Relaxed structures: CuGaTe2

In CuGaTe2, every Cu atom was replaced by Na or Ag. Each began in the structure of CuGaTe2, and the atoms and the lattice relaxed within its symmetry.

NaGaTe2 (I-42d), relaxed in LDA (GPAW):
{"group": "I-42d", "cell": {"a": 7.065, "c": 10.142}, "sites": [["Ga", "4b", 0, 0, 0.5], ["Na", "4a", 0, 0, 0], ["Te", "8d", 0.1984, 0.75, 0.625]]}

NaGaTe2 (I-42d), held on the lattice of CuGaTe2, relaxed in PBEsol (VASP):
{"group": "I-42d", "cell": {"a": 5.988, "c": 11.961}, "sites": [["Ga", "4b", 0, 0, 0.5], ["Na", "4a", 0, 0, 0], ["Te", "8d", 0.2213, 0.75, 0.625]]}

NaGaTe2 (I-42d), held on the lattice of CuGaTe2, relaxed in LDA (GPAW):
{"group": "I-42d", "cell": {"a": 5.914, "c": 11.815}, "sites": [["Ga", "4b", 0, 0, 0.5], ["Na", "4a", 0, 0, 0], ["Te", "8d", 0.2238, 0.75, 0.625]]}
